Relaxed structures: SnGe2SeTe2

Biaxial strain was applied to SnGe2SeTe2 in the (11-20) plane. Positive strain is tensile. Indices refer to the conventional cell of the ordered crystal (P-3m1). The atoms and the rest of the lattice relaxed, so that the only stress is the imposed one.

SnGe2SeTe2 (P-3m1), unstable to distortion according to a learned potential, relaxed in PBEsol (VASP):
{"group": "P-3m1", "cell": {"a": 4.176, "c": 10.284}, "sites": [["Ge", "2d", "1/3", "2/3", 0.6436], ["Se", "1b", 0, 0, 0.5], ["Sn", "1a", 0, 0, 0], ["Te", "2d", "1/3", "2/3", 0.1916]]}

SnGe2SeTe2 (P-3m1), +1% biaxial strain in the (11-20) plane, relaxed in r2SCAN (VASP):
{"group": "C2/m", "cell": {"a": 7.394, "b": 4.202, "c": 10.499, "beta": 90.0}, "sites": [["Ge", "4i", 0.1644, 0.5, 0.3547], ["Se", "2c", 0, 0, 0.5], ["Sn", "2a", 0, 0, 0], ["Te", "4i", 0.1672, 0.5, 0.8099]]}

SnGe2SeTe2 (P-3m1), +1% biaxial strain in the (11-20) plane, relaxed in PBEsol (VASP):
{"group": "C2/m", "cell": {"a": 7.305, "b": 4.151, "c": 10.387, "beta": 90.0}, "sites": [["Ge", "4i", 0.1654, 0.5, 0.3562], ["Se", "2c", 0, 0, 0.5], ["Sn", "2a", 0, 0, 0], ["Te", "4i", 0.167, 0.5, 0.8085]]}

SnGe2SeTe2 (P-3m1), +2% biaxial strain in the (11-20) plane, relaxed in r2SCAN (VASP):
{"group": "C2/m", "cell": {"a": 7.467, "b": 4.18, "c": 10.603, "beta": 90.0}, "sites": [["Ge", "4i", 0.1616, 0.5, 0.3543], ["Se", "2c", 0, 0, 0.5], ["Sn", "2a", 0, 0, 0], ["Te", "4i", 0.1679, 0.5, 0.81]]}

SnGe2SeTe2 (P-3m1), +2% biaxial strain in the (11-20) plane, relaxed in PBEsol (VASP):
{"group": "C2/m", "cell": {"a": 7.377, "b": 4.127, "c": 10.489, "beta": 90.0}, "sites": [["Ge", "4i", 0.1638, 0.5, 0.3559], ["Se", "2c", 0, 0, 0.5], ["Sn", "2a", 0, 0, 0], ["Te", "4i", 0.1673, 0.5, 0.8086]]}

SnGe2SeTe2 (P-3m1), +3% biaxial strain in the (11-20) plane, relaxed in r2SCAN (VASP):
{"group": "C2/m", "cell": {"a": 7.54, "b": 4.156, "c": 10.707, "beta": 90.0}, "sites": [["Ge", "4i", 0.1573, 0.5, 0.3538], ["Se", "2c", 0, 0, 0.5], ["Sn", "2a", 0, 0, 0], ["Te", "4i", 0.1689, 0.5, 0.8102]]}

SnGe2SeTe2 (P-3m1), +3% biaxial strain in the (11-20) plane, relaxed in PBEsol (VASP):
{"group": "C2/m", "cell": {"a": 7.449, "b": 4.104, "c": 10.592, "beta": 90.0}, "sites": [["Ge", "4i", 0.1619, 0.5, 0.3555], ["Se", "2c", 0, 0, 0.5], ["Sn", "2a", 0, 0, 0], ["Te", "4i", 0.1677, 0.5, 0.8088]]}

SnGe2SeTe2 (P-3m1), +3% biaxial strain in the (11-20) plane, other dimensions held, relaxed in r2SCAN (VASP):
{"group": "C2/m", "cell": {"a": 7.54, "b": 4.226, "c": 10.707, "beta": 90.0}, "sites": [["Ge", "4i", 0.1601, 0.5, 0.3539], ["Se", "2c", 0, 0, 0.5], ["Sn", "2a", 0, 0, 0], ["Te", "4i", 0.1682, 0.5, 0.8104]]}

SnGe2SeTe2 (P-3m1), +3% biaxial strain in the (11-20) plane, other dimensions held, relaxed in PBEsol (VASP):
{"group": "C2/m", "cell": {"a": 7.449, "b": 4.176, "c": 10.592, "beta": 90.0}, "sites": [["Ge", "4i", 0.1633, 0.5, 0.3555], ["Se", "2c", 0, 0, 0.5], ["Sn", "2a", 0, 0, 0], ["Te", "4i", 0.1675, 0.5, 0.8089]]}
